LaGdY10 (Cm)

This crystal was built from GdY5 (Amm2; itself made from Y by substitution) by replacing 50% of the Gd by La in an ordered pattern.

Method
Structure relaxed by PBEsol in a DFT program. Also run on that structure: r2SCAN. Relaxed separately: the machine-learned potential SevenNet-0.

Computing times, on virtual CPUs of a shared Intel Xeon (Granite Rapids) server
Method | k-points | One run
PBEsol | 5×5×3 | 2.9 min on 6 CPUs
r2SCAN | 5×5×3 | 3.9 min on 4 CPUs
SevenNet-0 | n/a | under 1 s on 1 CPU
One run is the wall time to compute the 12-atom cell from scratch, at fixed geometry with those k-points, plus any analysis of its bands, orbitals and charges, which differs between methods.

PBEsol: Without U the 4f levels lie too near the Fermi level. r2SCAN: Without U the 4f levels lie too near the Fermi level. The density of states is a broadened average over interpolated bands, and can be 20% or more from the value at the Fermi level itself. Bulk LaGdY10 was computed with parallel spins. At its relaxed geometry under PBEsol, the lower of two antiparallel starts ends within 15 meV per magnetic atom, so the true order is left open.

Properties
Property | Method and value
Formation energy (eV/atom) | PBEsol gives 0.011, SevenNet-0 gives 0.004
Spin moment per atom (μB) | PBEsol gives 0.65, r2SCAN gives 1.19
Volume per atom (Å³) | PBEsol gives 31.54, SevenNet-0 gives 33.01
Bulk modulus (GPa) | SevenNet-0 gives 36
Density of states within 0.4 eV of E_F (states/eV per atom) | PBEsol gives 1.69, r2SCAN gives 1.07

It has no band gap in PBEsol, and the states at the Fermi level are mainly Y d.

Stability
At 0 K, SevenNet-0 finds no imaginary vibration in a supercell of 48 atoms.

Structure
data_LaGdY10
_symmetry_space_group_name_H-M 'Cm'
_symmetry_Int_Tables_number 8
_cell_length_a 7.183
_cell_length_b 11.284
_cell_length_c 9.509
_cell_angle_alpha 90
_cell_angle_beta 100.88
_cell_angle_gamma 90
loop_
_atom_site_label
_atom_site_fract_x
_atom_site_fract_y
_atom_site_fract_z
Y1 0.2778 0.2505 0.1115
Y2 0.1115 0.2512 0.4455
Y3 0.889 0 0.5571
Y4 0.3899 0 0.5582
Y5 0.444 0.2501 0.7762
Y6 0.2226 0 0.8878
Y7 0.7209 0 0.8872
La1 0.0564 0 0.2222
Gd1 0.5545 0 0.221